Relaxed structures: Cd3Zn3Se5Te

In Cd3Zn3Se5Te, a fraction x of the Zn atoms was replaced by Mg. Every composition used one cell of 12 atoms with 3 of these sites, and the atoms and the lattice relaxed.

Cd3Zn3Se5Te (Cm), relaxed in PBEsol (VASP):
{"group": "Cm", "cell": {"a": 13.967, "b": 4.196, "c": 11.848, "beta": 115.39}, "sites": [["Cd", "2a", 0.0037, 0, 0.0019], ["Cd", "2a", 0.1717, 0.5, 0.3309], ["Cd", "2a", 0.3248, 0, 0.6683], ["Se", "2a", 0.158, 0, 0.4546], ["Se", "2a", 0.1756, 0, 0.9622], ["Se", "2a", 0.3252, 0.5, 0.7995], ["Se", "2a", 0.3393, 0.5, 0.283], ["Se", "2a", 0.4934, 0, 0.1276], ["Te", "2a", 0.005, 0.5, 0.624], ["Zn", "2a", 0.1718, 0.5, 0.8456], ["Zn", "2a", 0.3346, 0, 0.1656], ["Zn", "2a", 0.4969, 0.5, 0.4867]]}

Cd3MgZn2Se5Te (Cm), relaxed in PBEsol (VASP):
{"group": "Cm", "cell": {"a": 14.043, "b": 4.234, "c": 11.964, "beta": 115.25}, "sites": [["Cd", "2a", 0.1759, 0.5, 0.3312], ["Cd", "2a", 0.3298, 0, 0.6656], ["Cd", "2a", 0.4958, 0.5, 0.0021], ["Mg", "2a", 0.1649, 0.5, 0.8335], ["Se", "2a", 0, 0.5, 0.875], ["Se", "2a", 0.1597, 0, 0.7067], ["Se", "2a", 0.175, 0, 0.2016], ["Se", "2a", 0.3278, 0.5, 0.0471], ["Se", "2a", 0.3427, 0.5, 0.5433], ["Te", "2a", 0.4963, 0, 0.3758], ["Zn", "2a", 0.0019, 0, 0.5084], ["Zn", "2a", 0.3301, 0, 0.1596]]}

Cd3MgZn2Se5Te (Cm), relaxed in r2SCAN (VASP):
{"group": "Cm", "cell": {"a": 14.138, "b": 4.258, "c": 12.034, "beta": 115.29}, "sites": [["Cd", "2a", 0.1765, 0.5, 0.3315], ["Cd", "2a", 0.3295, 0, 0.6662], ["Cd", "2a", 0.4958, 0.5, 0.002], ["Mg", "2a", 0.1642, 0.5, 0.8333], ["Se", "2a", 0.0009, 0.5, 0.8749], ["Se", "2a", 0.1595, 0, 0.7082], ["Se", "2a", 0.1754, 0, 0.2014], ["Se", "2a", 0.3269, 0.5, 0.0454], ["Se", "2a", 0.3432, 0.5, 0.5439], ["Te", "2a", 0.4963, 0, 0.3757], ["Zn", "2a", 0.002, 0, 0.5089], ["Zn", "2a", 0.3298, 0, 0.1587]]}

Cd3Mg2ZnSe5Te (Cm), relaxed in PBEsol (VASP):
{"group": "Cm", "cell": {"a": 14.115, "b": 4.267, "c": 12.108, "beta": 115.03}, "sites": [["Cd", "2a", 0.0002, 0, 0.9948], ["Cd", "2a", 0.1738, 0.5, 0.3314], ["Cd", "2a", 0.3295, 0, 0.6725], ["Mg", "2a", 0.004, 0, 0.5211], ["Mg", "2a", 0.3254, 0, 0.1468], ["Se", "2a", 0.0084, 0.5, 0.8711], ["Se", "2a", 0.1667, 0, 0.7268], ["Se", "2a", 0.1696, 0, 0.2016], ["Se", "2a", 0.3261, 0.5, 0.0274], ["Se", "2a", 0.3335, 0.5, 0.5475], ["Te", "2a", 0.4953, 0, 0.3738], ["Zn", "2a", 0.1675, 0.5, 0.8353]]}

Cd3Mg2ZnSe5Te (Cm), relaxed in r2SCAN (VASP):
{"group": "Cm", "cell": {"a": 14.212, "b": 4.291, "c": 12.161, "beta": 115.08}, "sites": [["Cd", "2a", 0.1743, 0.5, 0.3313], ["Cd", "2a", 0.3289, 0, 0.6723], ["Cd", "2a", 0.4997, 0.5, 0.995], ["Mg", "2a", 0.0036, 0, 0.5203], ["Mg", "2a", 0.3257, 0, 0.1474], ["Se", "2a", 0.0083, 0.5, 0.8711], ["Se", "2a", 0.1655, 0, 0.7258], ["Se", "2a", 0.1706, 0, 0.2009], ["Se", "2a", 0.3257, 0.5, 0.0286], ["Se", "2a", 0.3348, 0.5, 0.5475], ["Te", "2a", 0.4957, 0, 0.3741], ["Zn", "2a", 0.1671, 0.5, 0.8358]]}

Cd3Mg3Se5Te (Cm), relaxed in PBEsol (VASP):
{"group": "Cm", "cell": {"a": 14.23, "b": 4.318, "c": 12.157, "beta": 114.94}, "sites": [["Cd", "2a", 0.175, 0.5, 0.3307], ["Cd", "2a", 0.3302, 0, 0.6692], ["Cd", "2a", 0.4991, 0.5, 0.9984], ["Mg", "2a", 0.0028, 0, 0.5162], ["Mg", "2a", 0.1664, 0.5, 0.8342], ["Mg", "2a", 0.3273, 0, 0.1514], ["Se", "2a", 0.0017, 0.5, 0.8738], ["Se", "2a", 0.1656, 0, 0.7175], ["Se", "2a", 0.1702, 0, 0.2024], ["Se", "2a", 0.3291, 0.5, 0.0362], ["Se", "2a", 0.3348, 0.5, 0.5461], ["Te", "2a", 0.4978, 0, 0.374]]}

Cd3Mg3Se5Te (Cm), relaxed in r2SCAN (VASP):
{"group": "Cm", "cell": {"a": 14.306, "b": 4.336, "c": 12.217, "beta": 114.98}, "sites": [["Cd", "2a", 0.1752, 0.5, 0.3309], ["Cd", "2a", 0.33, 0, 0.6694], ["Cd", "2a", 0.4986, 0.5, 0.9985], ["Mg", "2a", 0.0029, 0, 0.5161], ["Mg", "2a", 0.1662, 0.5, 0.8342], ["Mg", "2a", 0.3273, 0, 0.1513], ["Se", "2a", 0.0026, 0.5, 0.8737], ["Se", "2a", 0.1646, 0, 0.7175], ["Se", "2a", 0.1711, 0, 0.2019], ["Se", "2a", 0.328, 0.5, 0.0361], ["Se", "2a", 0.3361, 0.5, 0.5463], ["Te", "2a", 0.4974, 0, 0.3742]]}
